Crystal record: TiTaWRu (P4mm)

The starting structure is a calculated one from the Alexandria database (agm005210056).

How was it computed?
Our DFT code relaxed the cell in r2SCAN, with our DFT code's soft PAW datasets, plane waves to 500 eV, Gaussian smearing of 0.1 eV. A copy was also relaxed with PBEsol (our DFT code).

Computing times, on virtual CPUs of a shared AMD EPYC server
Method | k-points | One run
r2SCAN (our DFT code) | 12×12×6 | 44 s on 1 CPU
PBEsol (our DFT code) | 12×12×6 | 33 s on 1 CPU
TPSS (Quantum ESPRESSO) | 12×12×6 | not given
HSE06 (our DFT code) | 10×10×5 | 45 s on 4 CPUs
N12-SX (VASP) | 10×10×6 | not given
One run is the wall time to compute the 4-atom cell from scratch, at fixed geometry with those k-points, plus any analysis of its bands, orbitals and charges, which differs between methods. N12-SX (VASP) takes its exact exchange from every second k-point along each axis.

The plasma energy is the unscreened one, from the bands' slopes on the Fermi surface, which was sampled on a fine grid of its own, and not on the k-mesh. It is not the plasmon's energy, which is shifted by transitions between bands. Among metals that have been measured, Drude fits to optical data mostly come within 10% of such values for simple and noble metals. They are up to about 40% lower for transition metals and their compounds, and lower still for strongly correlated ones. The mean over directions is a root mean square. Spin-orbit coupling can matter with Ta and W: in tests on metals with 5d elements, it lowered the plasma energy by 5% typically and 17% at most. The resistivity is only the part that phonons cause in a perfect, ordered crystal, by the Boltzmann equation with harmonic phonons and no thermal expansion. In tests, half of 74 compounds measured 1.1 to 2 times r2SCAN's value, or 1.2 to 2.1 times PBEsol's, in part from their defects. A quarter measured more, carbides often several times as much, and a few about a third less than was computed. Spin-orbit coupling is left out, and can matter with Ta or W: in tests with Ta, W, Re, Ir and Pt, leaving it out put the resistivity 4 to 36% low. The mean over directions is the inverse of the mean conductivity, and is near a polycrystal's value.

What does the calculation predict?
Formation energy (eV/atom): r2SCAN gives −0.377, PBEsol gives −0.339
Volume per atom (Å³): r2SCAN gives 15.73, PBEsol gives 15.44
Resistivity from phonons at 300 K (mean over directions), in μΩ cm: r2SCAN gives 9.9, PBEsol gives 10.0
Drude plasma energy (mean over directions), in eV: r2SCAN gives 5.52, PBEsol gives 5.68

It has no band gap in r2SCAN. It has none in HSE06 or N12-SX either. VdW-DF2 in the program VASP disagrees on the volume per atom, giving 16.89 Å³.

What is known of its stability?
At 0 K, r2SCAN finds no imaginary vibration in a supercell of 128 atoms.

Where are the atoms?
The crystal is tetragonal (P4mm). Its primitive cell in extended XYZ format, in Å:
4
Lattice="3.1481 0 0 0 3.1481 0 0 0 6.3477" pbc="T T T"
Ti 0 0 0.004
Ru 1.574 1.574 1.567
Ta 0 0 3.143
W 1.574 1.574 4.777